Relaxed structures: BaFe2P2

Films of BaFe2P2 were cut with (100) or (101) faces. Each has the bulk's composition, and bare surfaces. The in-plane lattice was held at the bulk's, and all atoms relaxed.

BaFe2P2 (I4/mmm), relaxed in PBEsol (VASP):
{"group": "I4/mmm", "cell": {"a": 3.781, "c": 12.132}, "sites": [["Ba", "2a", 0, 0, 0], ["Fe", "4d", 0, 0.5, 0.25], ["P", "4e", 0, 0, 0.3395]]}

The (100) surface of BaFe2P2 (I4/mmm), 7.6 Å film, relaxed in PBEsol (VASP) (doubtful):
20
Lattice="12.1319 0 0 0 3.781 0 0 0 18.682" pbc="T T F"
P 2.373 1.891 6.413
P 9.759 1.891 6.413
Ba 6.066 1.891 6.483
Fe 3.326 0 6.671
Fe 8.806 0 6.671
Ba 0 0 7.862
Fe 3.177 1.891 8.437
Fe 8.955 1.891 8.437
P 4.284 0 8.591
P 7.848 0 8.591
P 1.782 1.891 10.091
P 10.35 1.891 10.091
Fe 2.889 0 10.245
Fe 9.243 0 10.245
Ba 6.066 1.891 10.82
Fe 2.74 1.891 12.011
Fe 9.392 1.891 12.011
Ba 0 0 12.199
P 3.693 0 12.269
P 8.439 0 12.269

The (101) surface of BaFe2P2 (I4/mmm), 14.5 Å film, relaxed in PBEsol (VASP) (doubtful):
20
Lattice="3.781 0 0 -1.8905 6.3537 0 0 0 26.3102" pbc="T T F"
P 1.891 1.412 6.521
Fe 0 2.304 6.959
Ba 1.891 5.303 7.594
Fe 1.891 1.799 8.663
P 0 2.853 9.019
P 1.891 0.173 10.106
Fe 0 1.203 10.445
Ba 1.891 4.117 11.357
Fe 1.891 0.626 12.248
P 0 1.665 12.568
P 0 5.4 13.742
Fe 0 0.086 14.062
Ba 1.891 2.948 14.953
Fe 0 5.862 15.866
P 0 0.539 16.204
P 0 4.213 17.292
Fe 1.891 5.267 17.647
Ba 1.891 1.762 18.716
Fe 0 4.761 19.351
P 1.891 5.653 19.79
